Trigonal InBiFe2O6 from first principles

This crystal was modelled from ScBiFe2O6 (R3; itself made from BiFeO3 by substitution) by replacing Sc by In.

PBE: plane-wave DFT (Quantum ESPRESSO), gave the structure
HSE06: hybrid DFT (VASP), at the PBE geometry
CHGNet 0.3.0: machine-learned potential, relaxed for itself

Computing times, on virtual CPUs of a shared server
Method | k-points | One run
PBE (Quantum ESPRESSO) | 6×6×6 | 2.9 min on 8 CPUs
revTPSS (VASP) | 6×6×6 | not given
HSE06 (VASP) | 3×3×3 | not given
CHGNet 0.3.0 | n/a | under 1 s on 1 CPU
One run is the wall time to compute the 10-atom cell from scratch, at fixed geometry with those k-points, plus any analysis of its bands, orbitals and charges, which differs between methods.

The HSE06 k-mesh misses a band edge, which was reached by a step of 0.12 eV along the PBE bands. Spin-orbit coupling is left out of the properties listed below, though the crystal holds Bi. In PBE, the conduction edge lies off the points of symmetry and was only roughly located, which at times puts the electron mass 10% or more off. Bulk InBiFe2O6 was computed with one antiparallel order, which can lower its symmetry. At its relaxed geometry under PBE, the parallel order ends about 355 meV per magnetic atom higher, and no other order was tried.

{"space_group": "R3 (No. 146, hexagonal axes)", "abc_angstrom": [5.468, 5.468, 14.109], "angles": [90, 90, 120], "sites": [["O", "9b", 0.3477, 0.2969, 0.2151], ["O", "9b", 0.0161, 0.424, 0.0483], ["In", "3a", 0, 0, 0.497], ["Fe", "3a", 0, 0, 0.7772], ["Fe", "3a", 0, 0, 0.2791], ["Bi", "3a", 0, 0, 0.0028]]}

Property | Method and value
Band gap (eV) | PBE gives 0.79, HSE06 gives 2.72
Formation energy (eV/atom) | PBE gives −1.288
Volume per atom (Å³) | PBE gives 12.18, CHGNet 0.3.0 gives 12.30
Bulk modulus (GPa) | CHGNet 0.3.0 gives 96
Harmonic-mean electron mass (m_e) | PBE gives 1.353

In PBE the gap is nearly direct; the valence edge is mainly O p and Fe d; the conduction edge is mainly Fe d. In VASP, PBE gives a band gap of 0.67 eV.

At 0 K, CHGNet 0.3.0 finds no imaginary vibration in a supercell of 80 atoms.